Relaxed structures: CuAl3

Films of CuAl3 with (010) faces were cut to different thicknesses. Each has the bulk's composition, and bare surfaces. Indices refer to the conventional cell of the ordered crystal (C2/m). On the cubic axes of the simpler crystal in which Al and Cu aren't told apart, (010) is of the type {110}. The in-plane lattice was held at the bulk's, and all atoms relaxed.

CuAl3 (R-3m), relaxed in PBEsol (VASP):
{"group": "R-3m", "cell": {"a": 2.794, "c": 26.269}, "sites": [["Al", "3a", 0, 0, 0], ["Al", "6c", 0, 0, 0.2434], ["Cu", "3b", 0, 0, 0.5]]}

The (010) surface of CuAl3 (R-3m), 4.2 Å film, relaxed in PBEsol (VASP):
12
Lattice="8.909 0.051 0 -0.9177 4.7554 0 0 0 15.8069" pbc="T T F"
Al 2.139 1.215 6.47
Al -0.459 2.378 6.472
Al 5.852 3.592 6.47
Cu 4.455 0.026 6.683
Al 0 0 7.903
Al 6.332 1.238 7.903
Cu 3.996 2.403 7.903
Al 1.66 3.568 7.903
Cu 4.455 0.026 9.124
Al 2.139 1.215 9.337
Al -0.459 2.378 9.335
Al 5.852 3.592 9.337

The (010) surface of CuAl3 (R-3m), 5.6 Å film, relaxed in PBEsol (VASP):
16
Lattice="8.909 0.051 0 -0.9177 4.7554 0 0 0 17.2103" pbc="T T F"
Al 2.134 1.201 6.535
Al -0.459 2.378 6.497
Al 5.857 3.605 6.535
Cu 4.455 0.026 6.875
Cu 3.996 2.403 7.741
Al 0 0 7.862
Al 6.316 1.254 7.865
Al 1.675 3.553 7.865
Al 2.134 1.175 9.345
Al -0.459 2.378 9.348
Al 5.858 3.631 9.345
Cu 4.455 0.026 9.47
Cu 3.996 2.403 10.335
Al 0 0 10.713
Al 6.316 1.227 10.675
Al 1.675 3.579 10.675

The (010) surface of CuAl3 (R-3m), 7.0 Å film, relaxed in PBEsol (VASP):
20
Lattice="8.909 0.051 0 -0.9177 4.7554 0 0 0 18.6138" pbc="T T F"
Al 2.17 1.162 6.526
Al -0.459 2.378 6.528
Al 5.821 3.645 6.526
Cu 4.455 0.026 6.801
Al 0 0 7.873
Al 6.311 1.247 7.875
Cu 3.996 2.403 7.887
Al 1.68 3.56 7.875
Cu 4.455 0.026 9.307
Al 2.174 1.185 9.307
Al -0.459 2.378 9.307
Al 5.817 3.622 9.307
Al 0 0 10.741
Al 6.311 1.247 10.739
Cu 3.996 2.403 10.726
Al 1.68 3.56 10.739
Cu 4.455 0.026 11.813
Al 2.17 1.162 12.088
Al -0.459 2.378 12.085
Al 5.821 3.645 12.088

The (010) surface of CuAl3 (R-3m), 8.4 Å film, relaxed in PBEsol (VASP):
24
Lattice="8.909 0.051 0 -0.9177 4.7554 0 0 0 20.0172" pbc="T T F"
Al 2.202 1.156 6.569
Al -0.459 2.378 6.581
Al 5.79 3.65 6.569
Cu 4.455 0.026 6.841
Al 0 0 7.862
Al 6.295 1.264 7.875
Cu 3.996 2.403 7.93
Al 1.697 3.543 7.875
Al 2.169 1.176 9.332
Al -0.459 2.378 9.337
Al 5.822 3.631 9.332
Cu 4.455 0.026 9.39
Cu 3.996 2.403 10.627
Al 0 0 10.68
Al 6.281 1.253 10.685
Al 1.71 3.554 10.685
Cu 4.455 0.026 12.088
Al 2.156 1.165 12.142
Al 5.836 3.642 12.142
Al -0.459 2.378 12.155
Cu 3.996 2.403 13.176
Al 0 0 13.437
Al 6.248 1.272 13.448
Al 1.743 3.534 13.448
